Relaxed structures: Si5CGe4

Biaxial strain was applied to Si5CGe4 in the (001) plane. Positive strain is tensile. Indices refer to the conventional cell of the ordered crystal (Imm2). The atoms and the rest of the lattice relaxed, so that the only stress is the imposed one.

Si5CGe4 (Imm2), relaxed in PBEsol:
{"group": "Imm2", "cell": {"a": 3.732, "b": 18.83, "c": 5.266}, "sites": [["C", "2b", 0, 0.5, 0.7594], ["Ge", "4d", 0, 0.0906, 0.754], ["Ge", "4d", 0, 0.3089, 0.7488], ["Si", "2a", 0, 0, 0.0756], ["Si", "4d", 0, 0.2002, 0.9769], ["Si", "4d", 0, 0.419, 0.9778]]}

Si5CGe4 (Imm2), +0.5% biaxial strain in the (001) plane, relaxed in PBEsol:
{"group": "Imm2", "cell": {"a": 3.751, "b": 18.924, "c": 5.245}, "sites": [["C", "2b", 0, 0.5, 0.7597], ["Ge", "4d", 0, 0.0907, 0.7538], ["Ge", "4d", 0, 0.3089, 0.7488], ["Si", "2a", 0, 0, 0.0754], ["Si", "4d", 0, 0.2002, 0.9771], ["Si", "4d", 0, 0.4191, 0.9778]]}

Si5CGe4 (Imm2), +1% biaxial strain in the (001) plane, relaxed in PBEsol:
{"group": "Imm2", "cell": {"a": 3.769, "b": 19.018, "c": 5.224}, "sites": [["C", "2b", 0, 0.5, 0.7601], ["Ge", "4d", 0, 0.0909, 0.7536], ["Ge", "4d", 0, 0.3088, 0.7489], ["Si", "2a", 0, 0, 0.0749], ["Si", "4d", 0, 0.2003, 0.9773], ["Si", "4d", 0, 0.4191, 0.9777]]}

Si5CGe4 (Imm2), +1.5% biaxial strain in the (001) plane, relaxed in PBEsol:
{"group": "Imm2", "cell": {"a": 3.788, "b": 19.112, "c": 5.202}, "sites": [["C", "2b", 0, 0.5, 0.7606], ["Ge", "4d", 0, 0.0911, 0.7534], ["Ge", "4d", 0, 0.3088, 0.7488], ["Si", "2a", 0, 0, 0.0743], ["Si", "4d", 0, 0.2003, 0.9776], ["Si", "4d", 0, 0.4191, 0.9777]]}

Si5CGe4 (Imm2), +1.5% biaxial strain in the (001) plane, other dimensions held, relaxed in PBEsol:
{"group": "Imm2", "cell": {"a": 3.788, "b": 19.112, "c": 5.266}, "sites": [["C", "2b", 0, 0.5, 0.7619], ["Ge", "4d", 0, 0.091, 0.7532], ["Ge", "4d", 0, 0.3087, 0.7482], ["Si", "2a", 0, 0, 0.0736], ["Si", "4d", 0, 0.2002, 0.978], ["Si", "4d", 0, 0.419, 0.9779]]}
